Crystal record: AuNi2In (I-4m2)

AuNi2In was modelled from AuAg2In (I-4m2) by replacing Ag by Ni.

Method
The geometry is from r2SCAN (our DFT code, 500 eV cutoff) under symmetry constraints. Values from the hybrid HSE06 (our DFT code) follow a separate relaxation.

Computing times, on virtual CPUs of a shared Intel Xeon server
Method | k-points | One run
r2SCAN (our DFT code) | 13×13×13 | 2 min on 1 CPU
LAK (VASP) | 13×13×13 | not given
HSE06 (our DFT code) | 11×11×11 | 58 s on 8 CPUs
RPA@r2SCAN (VASP) | n/a | not given
One run is the wall time to compute the 4-atom cell from scratch, at fixed geometry with those k-points, plus any analysis of its bands, orbitals and charges, which differs between methods. The RPA's time for a cell covers about twenty starts of its program, on the primitive cell and several k-meshes, which count as one run.

The properties listed below are for a state with no moment on Ni. The plasma energy is the unscreened one, from the bands' slopes on the Fermi surface, which was sampled on a fine grid of its own, and not on the k-mesh. It is not the plasmon's energy, which is shifted by transitions between bands. Among metals that have been measured, Drude fits to optical data mostly come within 10% of such values for simple and noble metals. They are up to about 40% lower for transition metals and their compounds, and lower still for strongly correlated ones. The mean over directions is a root mean square. Spin-orbit coupling can matter with Au: in tests on metals with 5d elements, it lowered the plasma energy by 5% typically and 17% at most. The resistivity is only the part that phonons cause in a perfect, ordered crystal, by the Boltzmann equation with harmonic phonons and no thermal expansion. In tests, half of 74 compounds measured 1.1 to 2 times r2SCAN's value, or 1.2 to 2.1 times PBEsol's, in part from their defects. A quarter measured more, carbides often several times as much, and a few about a third less than was computed. Spin-orbit coupling is left out, and can matter with Au: in tests with Ta, W, Re, Ir and Pt, leaving it out put the resistivity 4 to 36% low. The mean over directions is the inverse of the mean conductivity, and is near a polycrystal's value. HSE06 tends to make a metal's bands too wide and its moments too large, so a GGA is often nearer to measurement.

Structure
The crystal is tetragonal (I-4m2). Its primitive cell in POSCAR format:
AuNi2In
1.0
-1.9184 1.9184 3.9272
1.9184 -1.9184 3.9272
1.9184 1.9184 -3.9272
Ni In Au
2 1 1
Direct
0 0 0
0.25 0.75 0.5
0.75 0.25 0.5
0.5 0.5 0

Properties
Formation energy (eV/atom): r2SCAN gives −0.032, HSE06 gives −0.053
Volume per atom (Å³): r2SCAN gives 14.45, HSE06 gives 14.48
Resistivity from phonons at 300 K (mean over directions), in μΩ cm: r2SCAN gives 8.46
Drude plasma energy (mean over directions), in eV: r2SCAN gives 5.28

It has no band gap in r2SCAN, and the states at the Fermi level are mainly Ni d. It has none in HSE06 either.

Stability
At 0 K, r2SCAN finds no imaginary vibration in a supercell of 256 atoms. The RPA's numerical error is about 5 meV per atom in a crystal with a clear gap and 15 in one without, or at times three times that, so it doesn't resolve smaller differences. Its formation energies count from magnetic elements whose own energies can be 0.1 to 0.2 eV per atom off. In RPA@r2SCAN (VASP), at the r2SCAN geometry, this crystal's formation energy from the elements is −0.067 eV/atom.